Computed properties of Hf3ZrNi4Ga2Bi2 (C2)

This crystal was derived from Zr2Ni2GaSb (I-42d) by replacing 75% of the Zr by Hf in an ordered pattern, then replacing Sb by Bi.

Method
VASP relaxed the cell in HSE06, with PBE PAW potentials (Ni, Ga_d, Zr_sv, Hf_pv, Bi_d), a 450 eV cutoff, Gaussian smearing of 0.02 eV, 25% exact exchange screened at 0.2 1/Å, and energies, forces and stresses corrected to twice the k-points along each axis by r2SCAN's change. A copy was also relaxed with r2SCAN (VASP) and the machine-learned potential PET-OMat-S.

Computing times, on virtual CPUs of a shared Intel Xeon server
Method | k-points | One run
HSE06 (VASP) | 2×2×2 | 7.8 min on 16 CPUs
r2SCAN (VASP) | 6×6×6 | 9.3 min on 16 CPUs
HSEsol (VASP) | 3×3×3 | 26 min on 16 CPUs
PET-OMat-S | n/a | under 1 s on 1 CPU
One run is the wall time to compute the 12-atom cell from scratch, at fixed geometry with those k-points, plus any analysis of its bands, orbitals and charges, which differs between methods. Semilocal runs correct the energies, forces and stresses of HSE06 (VASP) and HSEsol (VASP) for a coarse k-mesh, and a single run's time leaves them out.

The properties listed below are for a state with no moment on Ni. Spin-orbit coupling is left out of the properties listed below, though the crystal holds Bi. The HSE06 k-mesh is coarse, which can put its gap about 0.1 eV off.

Structure
The crystal is monoclinic (C2). Its primitive cell in extended XYZ format, in Å:
12
Lattice="3.0133 -6.0071 -3.0137 -3.0133 -6.0071 3.0137 -3.0096 6.0071 -3.0128" pbc="T T T"
Ni -1.497 -4.498 -1.559
Ni -1.547 -7.514 1.512
Ni -1.513 1.509 -1.453
Ni -1.463 -1.507 -4.525
Ga 0.002 -3.011 -3.013
Ga 0 -12.012 0
Hf 0.002 -5.9 -3.013
Hf 0 -9.118 0
Hf 0 -2.892 0
Zr 0.002 -0.109 -3.013
Bi -3.011 -3.005 0
Bi 0 -6.005 0

Properties
Property | Method and value
Band gap (eV) | HSE06 gives 0.54, r2SCAN gives 0.48
Formation energy (eV/atom) | HSE06 gives −0.621, r2SCAN gives −0.567, PET-OMat-S gives −0.484
Volume per atom (Å³) | HSE06 gives 18.17, r2SCAN gives 18.30, PET-OMat-S gives 18.68
Bulk modulus (GPa) | PET-OMat-S gives 122

In HSE06 the gap is direct.

Stability
At 0 K, PET-OMat-S finds no imaginary vibration at the zone centre.